Crystal record: Ti6Al2PN (C2/m)

Ti6Al2PN was derived from Ti3AlN (Cmcm) by replacing 50% of the N by P in an ordered pattern.

r2SCAN: meta-GGA DFT, gave the structure
HSE06: hybrid DFT, relaxed for itself
PBEsol: plane-wave DFT, relaxed for itself

Computing times, on virtual CPUs of a shared AMD EPYC server
Method | k-points | One run
r2SCAN | 11×11×4 | 1.9 min on 1 CPU
PBEsol | 11×11×4 | 69 s on 1 CPU
r2SCAN+D3(BJ) | 11×11×4 | 89 s on 1 CPU
HSE06 | 10×10×4 | 51 s on 8 CPUs
One run is the wall time to compute the 10-atom cell from scratch, at fixed geometry with those k-points, plus any analysis of its bands, orbitals and charges, which differs between methods.

The formation energy's elemental references include orthorhombic P. HSE06 tends to make a metal's bands too wide and its moments too large, so a GGA is often nearer to measurement. The density of states is a broadened average over interpolated bands, and can be 20% or more from the value at the Fermi level itself.

The crystal is monoclinic (C2/m). Its primitive cell in extended XYZ format, in Å:
10
Lattice="1.6059 -5.4356 0.0578 1.6059 5.4356 -0.0578 0 -0.0912 8.7417" pbc="T T T"
P 0 0 0
N 0 -0.046 4.371
Al 1.606 2.655 2.241
Al 1.606 -2.746 6.501
Ti 1.606 -5.026 2.43
Ti 1.606 4.935 6.311
Ti 1.606 -1.613 0.44
Ti 1.606 1.522 8.302
Ti 1.606 1.31 4.681
Ti 1.606 -1.401 4.061

Property | Method and value
Formation energy (eV/atom) | r2SCAN gives −0.859, HSE06 gives −0.854, PBEsol gives −0.835
Volume per atom (Å³) | r2SCAN gives 15.26, HSE06 gives 15.04, PBEsol gives 14.95
Bulk modulus (GPa) | r2SCAN gives 136, HSE06 gives 143, PBEsol gives 135
Density of states within 0.4 eV of E_F (states/eV per atom) | r2SCAN gives 0.63, HSE06 gives 0.47, PBEsol gives 0.69

It has no band gap in r2SCAN, and the states at the Fermi level are mainly Ti d. It has none in HSE06 either.

At 0 K, PBEsol finds no imaginary vibration at the zone centre, though the machine-learned potential SevenNet-0 finds it unstable, with imaginary vibration in a supercell of 80 atoms (down to 55i cm⁻¹). Its r2SCAN energy of mixing from Ti3AlN and Ti3AlP in the Cmcm structure is +20 meV/atom.